Relaxed structures: BaPbO2S

Hydrostatic pressure was applied to BaPbO2S. The atoms and the lattice relaxed at each pressure.

BaPbO2S (P4/mmm), at 1.5 GPa, relaxed in PBE (GPAW):
{"group": "P4/mmm", "cell": {"a": 4.403, "c": 5.183}, "sites": [["Ba", "1d", 0.5, 0.5, 0.5], ["O", "2f", 0, 0.5, 0], ["Pb", "1a", 0, 0, 0], ["S", "1b", 0, 0, 0.5]]}

BaPbO2S (P4/mmm), at 3 GPa, relaxed in PBE (GPAW):
{"group": "P4/mmm", "cell": {"a": 4.38, "c": 5.14}, "sites": [["Ba", "1d", 0.5, 0.5, 0.5], ["O", "2f", 0, 0.5, 0], ["Pb", "1a", 0, 0, 0], ["S", "1b", 0, 0, 0.5]]}

BaPbO2S (P4/mmm), at 4.5 GPa, relaxed in PBE (GPAW):
{"group": "P4/mmm", "cell": {"a": 4.36, "c": 5.1}, "sites": [["Ba", "1d", 0.5, 0.5, 0.5], ["O", "2f", 0, 0.5, 0], ["Pb", "1a", 0, 0, 0], ["S", "1b", 0, 0, 0.5]]}
